Relaxed structures: InN

Biaxial strain was applied to InN in the (0001) plane. Positive strain is tensile. The atoms and the rest of the lattice relaxed, so that the only stress is the imposed one.

InN (P63mc), +1.5% biaxial strain in the (0001) plane, relaxed in PBEsol (Quantum ESPRESSO):
{"group": "P6_3mc", "cell": {"a": 3.584, "c": 5.634}, "sites": [["In", "2b", "1/3", "2/3", 0.9975], ["N", "2b", "1/3", "2/3", 0.3825]]}

InN (P63mc), +1.5% biaxial strain in the (0001) plane, relaxed in PBE (CP2K):
{"group": "P6_3mc", "cell": {"a": 3.651, "c": 5.758}, "sites": [["In", "2b", "1/3", "2/3", 0.9982], ["N", "2b", "1/3", "2/3", 0.3818]]}

InN (P63mc), +3% biaxial strain in the (0001) plane, relaxed in PBEsol (Quantum ESPRESSO):
{"group": "P6_3mc", "cell": {"a": 3.637, "c": 5.561}, "sites": [["In", "2b", "1/3", "2/3", 0.9945], ["N", "2b", "1/3", "2/3", 0.3855]]}

InN (P63mc), +3% biaxial strain in the (0001) plane, relaxed in PBE (CP2K):
{"group": "P6_3mc", "cell": {"a": 3.705, "c": 5.693}, "sites": [["In", "2b", "1/3", "2/3", 0.9957], ["N", "2b", "1/3", "2/3", 0.3843]]}

InN (P63mc), +4.5% biaxial strain in the (0001) plane, relaxed in PBEsol (Quantum ESPRESSO):
{"group": "P6_3mc", "cell": {"a": 3.69, "c": 5.483}, "sites": [["In", "2b", "1/3", "2/3", 0.9913], ["N", "2b", "1/3", "2/3", 0.3887]]}

InN (P63mc), +4.5% biaxial strain in the (0001) plane, relaxed in TPSS (VASP):
{"group": "P6_3mc", "cell": {"a": 3.741, "c": 5.522}, "sites": [["In", "2b", "1/3", "2/3", 0.99], ["N", "2b", "1/3", "2/3", 0.39]]}

InN (P63mc), +4.5% biaxial strain in the (0001) plane, relaxed in PBE (CP2K):
{"group": "P6_3mc", "cell": {"a": 3.759, "c": 5.625}, "sites": [["In", "2b", "1/3", "2/3", 0.993], ["N", "2b", "1/3", "2/3", 0.387]]}

InN (P63mc), +4.5% biaxial strain in the (0001) plane, other dimensions held, relaxed in PBEsol (Quantum ESPRESSO):
{"group": "P6_3mc", "cell": {"a": 3.69, "c": 5.703}, "sites": [["In", "2b", "1/3", "2/3", 0.9966], ["N", "2b", "1/3", "2/3", 0.3834]]}

InN (P63mc), +4.5% biaxial strain in the (0001) plane, other dimensions held, relaxed in PBE (CP2K):
{"group": "P6_3mc", "cell": {"a": 3.759, "c": 5.824}, "sites": [["In", "2b", "1/3", "2/3", 0.9973], ["N", "2b", "1/3", "2/3", 0.3827]]}
